Crystal record: Tl5Sb4Bi (Cm)

Tl5Sb4Bi was built from In5Sb4Bi (R3m; itself made from InSb by substitution) by replacing In by Tl.

Method
PBEsol: plane-wave DFT (VASP), gave the structure
PET-OMat-S: machine-learned potential, relaxed for itself

Computing times, on virtual CPUs of a shared server
Method | k-points | One run
PBEsol (VASP) | 6×6×1 | 4.2 min on 1 CPU
r2SCAN+rVV10 (VASP) | 6×6×1 | 34 min on 2 CPUs
HSE06 (VASP) | 3×3×1 | 6.3 min on 2 CPUs
PET-OMat-S | n/a | under 1 s on 1 CPU
One run is the wall time to compute the 10-atom cell from scratch, at fixed geometry with those k-points, plus any analysis of its bands, orbitals and charges, which differs between methods.

The relaxed crystal lies within 0.1 Å of the higher symmetry R3m. In a test of crystals so near a higher symmetry, about one in twenty had stopped over 1 meV per atom short of its minimum.

Structure
Monoclinic, Cm (No. 8), with a = 8.259 Å, b = 4.743 Å, c = 19.325 Å, β = 97.9°
Tl 2a (0.001, 0, 0.0008), 2a (0.602, 0, 0.8032), 2a (0.203, 0, 0.6054), 2a (0.800, 0, 0.3959), 2a (0.400, 0, 0.1985)
Sb 2a (0.949, 0, 0.8500), 2a (0.550, 0, 0.6521), 2a (0.747, 0, 0.2458), 2a (0.348, 0, 0.0478)
Bi 2a (0.149, 0, 0.4505)

Stability
At 0 K, PET-OMat-S finds a vibration that is very soft or unstable. In PBEsol it is unstable against its elements.

Properties
Property | Method and value
Formation energy (eV/atom) | PBEsol gives 0.186, PET-OMat-S gives 0.151
Volume per atom (Å³) | PBEsol gives 37.49, PET-OMat-S gives 39.85

It has no band gap in PBEsol.